Computed properties of Ga4SeS2Te3 (Cm)

This crystal was built from Sb4Se3Te3 (Cm; itself made from Sb2Te3 by substitution) by replacing Sb by Bi, then replacing Bi by Ga, then replacing 66.7% of the Se by S in an ordered pattern.

Method
PBE+D3(BJ): plane-wave DFT (GPAW), gave the structure

Computing times, on virtual CPUs of a shared server
Method | k-points | One run
PBE+D3(BJ) (GPAW) | 8×8×4 | 2.6 min on 4 CPUs
One run is the wall time to compute the 10-atom cell from scratch, at fixed geometry with those k-points, plus any analysis of its bands, orbitals and charges, which differs between methods.

The density of states is a broadened average over interpolated bands, and can be 20% or more from the value at the Fermi level itself. The formation energy's elemental references include the S8 molecule.

Structure
The crystal is monoclinic (Cm). Its primitive cell in fractional coordinates:
a, b, c = 7.767, 7.767, 8.29 Å; α, β, γ = 96.38°, 96.38°, 28.22°
Se 0.8072 0.8072 0.3539
S 0.5249 0.5249 0.3698
S 0.3703 0.3703 0.9949
Ga 0.9445 0.9445 0.2071
Ga 0.0602 0.0602 0.7847
Ga 0.2502 0.2502 0.1708
Ga 0.7674 0.7674 0.8413
Te 0.2029 0.2029 0.6254
Te 0.4521 0.4521 0.622
Te 0.6203 0.6203 0.0301

Properties
Method | Formation energy (eV/atom) | Volume per atom (Å³) | Density of states within 0.4 eV of E_F (states/eV per atom)
PBE+D3(BJ) | −0.279 | 23.49 | 0.27

It has no band gap in PBE+D3(BJ).

Stability
Its PBE+D3(BJ) energy of mixing from Ga4Se3Te3 and Ga4S3Te3 in the Cm structure is +19 meV/atom.